Relaxed structures: BaSnO3

One point defect at a time was put into strained BaSnO3: O vacancy (site 1 of 2); O vacancy (site 2 of 2); Ba vacancy. The perfect cell has 30 atoms. Its lattice was held, and the atoms relaxed.

BaSnO3 (Cmmm), under -1.2% of biaxial strain in the (110) plane, relaxed in PBE (Quantum ESPRESSO):
{"group": "Cmmm", "cell": {"a": 5.833, "b": 5.962, "c": 4.124}, "sites": [["Ba", "2a", 0, 0, 0], ["O", "2b", 0, 0.5, 0], ["O", "4f", 0.25, 0.25, 0.5], ["Sn", "2c", 0, 0.5, 0.5]]}

A neutral O vacancy (site 1 of 2) in BaSnO3 (Cmmm), under -1.2% of biaxial strain in the (110) plane, 30-atom cell, relaxed in PBE (Quantum ESPRESSO):
{"group": "C2/m", "cell": {"a": 11.925, "b": 8.249, "c": 9.243, "beta": 108.82}, "sites": [["Ba", "4f", 0.25, 0.25, 0.5], ["Ba", "8j", 0.0878, 0.256, 0.8304], ["O", "2b", 0, 0.5, 0], ["O", "4h", 0, 0.2513, 0.5], ["O", "4i", 0.0707, 0, 0.3233], ["O", "4i", 0.0799, 0.5, 0.3329], ["O", "4i", 0.1709, 0, 0.6585], ["O", "4i", 0.1718, 0.5, 0.6704], ["O", "4i", 0.2445, 0, 0.9917], ["O", "8j", 0.161, 0.2515, 0.1627], ["Sn", "2c", 0, 0, 0.5], ["Sn", "2d", 0, 0.5, 0.5], ["Sn", "4i", 0.1585, 0, 0.1595], ["Sn", "4i", 0.1651, 0.5, 0.168]]}

A neutral O vacancy (site 2 of 2) in BaSnO3 (Cmmm), under -1.2% of biaxial strain in the (110) plane, 30-atom cell, relaxed in PBE (Quantum ESPRESSO):
29
Lattice="0 4.1244 5.9625 0 -4.1244 5.9625 8.7491 0 2.9812" pbc="T T T"
Ba 2.721 -0.002 3.003
Ba 8.663 -0.002 2.985
O 1.303 -2.065 4.49
O 4.212 -1.981 4.517
O 4.246 1.945 4.482
O 1.331 2.059 4.48
Sn 2.764 -2.062 5.981
Sn 8.615 -2.062 5.979
Sn 2.769 2.062 5.972
Sn 8.62 2.063 5.97
O 2.739 -0.003 6.062
Ba 5.694 0.026 6.068
O 8.588 -0.001 6.065
O 4.22 2.116 7.433
O 7.171 2.144 7.434
O 4.234 -2.153 7.478
O 7.137 -2.18 7.469
O 1.317 -2.134 7.466
O 1.317 2.126 7.466
Sn 5.692 -2.061 8.957
Ba 2.787 0.028 8.953
O 5.692 0.041 8.957
Ba 8.597 0.028 8.961
Sn 5.692 2.231 8.957
O 7.15 -2.153 10.436
O 7.163 2.116 10.481
O 2.795 -0.001 11.848
Ba 5.69 0.026 11.845
O 8.645 -0.003 11.851

A neutral Ba vacancy in BaSnO3 (Cmmm), under -1.2% of biaxial strain in the (110) plane, 30-atom cell, spin-polarized, relaxed in PBE (Quantum ESPRESSO):
{"group": "C2/m", "cell": {"a": 11.925, "b": 8.249, "c": 9.243, "beta": 108.82}, "sites": [["Ba", "2d", 0, 0.5, 0.5], ["Ba", "4i", 0.1644, 0, 0.1695], ["Ba", "4i", 0.1692, 0.5, 0.1662], ["O", "4e", 0.25, 0.25, 0], ["O", "4g", 0, 0.2548, 0], ["O", "4i", 0.0847, 0.5, 0.8345], ["O", "4i", 0.0857, 0, 0.8483], ["O", "4i", 0.2435, 0.5, 0.4995], ["O", "8j", 0.0866, 0.26, 0.3276], ["O", "8j", 0.1727, 0.2598, 0.6721], ["Sn", "4f", 0.25, 0.25, 0.5], ["Sn", "8j", 0.082, 0.2471, 0.8279]]}
